Relaxed structures: Ag7Al2

In Ag7Al2, every Al atom was replaced by Ga, In or Sn. Each began in the structure of Ag7Al2, and the atoms and the lattice relaxed within its symmetry.

Ag7Al2 (P-3m1), unstable to distortion according to a learned potential, relaxed in r2SCAN (VASP):
{"group": "P-3m1", "cell": {"a": 4.574, "c": 8.338}, "sites": [["Ag", "1a", 0, 0, 0], ["Ag", "2c", 0, 0, 0.3286], ["Ag", "2d", "1/3", "2/3", 0.117], ["Ag", "2d", "1/3", "2/3", 0.4557], ["Al", "2d", "1/3", "2/3", 0.7821]]}

Ag7Al2 (P-3m1), unstable to distortion according to a learned potential, relaxed in PBEsol (VASP):
{"group": "P-3m1", "cell": {"a": 4.531, "c": 8.261}, "sites": [["Ag", "1a", 0, 0, 0], ["Ag", "2c", 0, 0, 0.3293], ["Ag", "2d", "1/3", "2/3", 0.1185], ["Ag", "2d", "1/3", "2/3", 0.4568], ["Al", "2d", "1/3", "2/3", 0.7835]]}

Ag7Ga2 (P-3m1), unstable to distortion according to a learned potential, relaxed in PBEsol (VASP):
{"group": "P-3m1", "cell": {"a": 4.53, "c": 8.355}, "sites": [["Ag", "1a", 0, 0, 0], ["Ag", "2c", 0, 0, 0.3308], ["Ag", "2d", "1/3", "2/3", 0.1268], ["Ag", "2d", "1/3", "2/3", 0.4656], ["Ga", "2d", "1/3", "2/3", 0.7901]]}

Ag7In2 (P-3m1), unstable to distortion according to a learned potential, relaxed in PBEsol (VASP):
{"group": "P-3m1", "cell": {"a": 4.658, "c": 8.464}, "sites": [["Ag", "1a", 0, 0, 0], ["Ag", "2c", 0, 0, 0.3351], ["Ag", "2d", "1/3", "2/3", 0.1103], ["Ag", "2d", "1/3", "2/3", 0.4443], ["In", "2d", "1/3", "2/3", 0.7757]]}

Ag7Sn2 (P-3m1), unstable to distortion according to a learned potential, relaxed in PBEsol (VASP):
{"group": "P-3m1", "cell": {"a": 4.679, "c": 8.585}, "sites": [["Ag", "1a", 0, 0, 0], ["Ag", "2c", 0, 0, 0.3366], ["Ag", "2d", "1/3", "2/3", 0.1104], ["Ag", "2d", "1/3", "2/3", 0.4453], ["Sn", "2d", "1/3", "2/3", 0.7749]]}

Ag7Sn2 (P-3m1), held on the lattice of Ag7Al2, relaxed in r2SCAN (VASP):
{"group": "P-3m1", "cell": {"a": 4.574, "c": 8.338}, "sites": [["Ag", "1a", 0, 0, 0], ["Ag", "2c", 0, 0, 0.3353], ["Ag", "2d", "1/3", "2/3", 0.1092], ["Ag", "2d", "1/3", "2/3", 0.4439], ["Sn", "2d", "1/3", "2/3", 0.7738]]}

Ag7Sn2 (P-3m1), held on the lattice of Ag7Al2, relaxed in PBEsol (VASP):
{"group": "P-3m1", "cell": {"a": 4.531, "c": 8.261}, "sites": [["Ag", "1a", 0, 0, 0], ["Ag", "2c", 0, 0, 0.3355], ["Ag", "2d", "1/3", "2/3", 0.1105], ["Ag", "2d", "1/3", "2/3", 0.4451], ["Sn", "2d", "1/3", "2/3", 0.7751]]}
